Relaxed structures: Hf2SSe3

In a sheet of Hf2SSe3, every Hf atom was replaced by Ti, Ge, Zr or Sn. Each began in the structure of Hf2SSe3, and the atoms and the in-plane lattice relaxed within its symmetry.

A sheet of Ti2SSe3, relaxed in PBE:
12
Lattice="3.5078 0 0 0 12.1449 0 0 0 16.1318" pbc="T T F"
Se 0 5.028 6.52
Se 1.754 8.087 6.483
Se 0 11.17 6.471
S 1.754 2.028 6.729
Ti 1.754 0 8.066
Ti 0 2.998 8.077
Ti 1.754 6.072 8.066
Ti 0 9.147 8.055
S 1.754 10.116 9.403
Se 1.754 4.058 9.648
Se 0 7.116 9.612
Se 0 0.974 9.661

A sheet of Ge2SSe3, relaxed in PBE:
12
Lattice="3.5782 0 0 0 12.4171 0 0 0 16.0397" pbc="T T F"
Se 0 5.109 6.521
Se 1.789 8.267 6.457
Se 0 11.43 6.46
S 1.789 2.059 6.7
Ge 1.789 0 8.02
Ge 1.789 6.209 8.02
Ge 0 9.352 7.976
Ge 0 3.065 8.064
S 1.789 10.358 9.34
Se 0 7.308 9.519
Se 0 0.987 9.58
Se 1.789 4.151 9.583

A sheet of Zr2SSe3, relaxed in PBE:
12
Lattice="3.7707 0 0 0 13.0488 0 0 0 16.273" pbc="T T F"
Se 1.885 8.681 6.506
Se 0 12.009 6.505
Se 0 5.398 6.562
S 1.885 2.188 6.781
Zr 1.885 0 8.137
Zr 1.885 6.524 8.137
Zr 0 9.815 8.102
Zr 0 3.233 8.171
S 1.885 10.861 9.492
Se 0 7.651 9.711
Se 0 1.04 9.768
Se 1.885 4.368 9.767

A sheet of Sn2SSe3, relaxed in PBE:
12
Lattice="3.8291 0 0 0 13.2372 0 0 0 16.2362" pbc="T T F"
Se 0 5.453 6.545
Se 1.915 8.803 6.456
Se 0 12.201 6.471
S 1.915 2.215 6.741
Sn 0 9.959 8.039
Sn 1.915 0 8.118
Sn 1.915 6.619 8.118
Sn 0 3.278 8.197
S 1.915 11.022 9.495
Se 0 7.784 9.691
Se 0 1.036 9.765
Se 1.915 4.434 9.78

A sheet of Ge2SSe3, held on the lattice of Hf2SSe3, relaxed in PBE:
12
Lattice="3.7461 0 0 0 12.9462 0 0 0 16.2271" pbc="T T F"
Se 1.873 8.622 6.589
Se 0 11.926 6.596
Se 0 5.335 6.656
S 1.873 2.141 6.838
Ge 1.873 0 8.114
Ge 1.873 6.473 8.114
Ge 0 9.753 8.056
Ge 0 3.193 8.171
S 1.873 10.806 9.389
Se 0 1.02 9.631
Se 1.873 4.325 9.638
Se 0 7.611 9.571
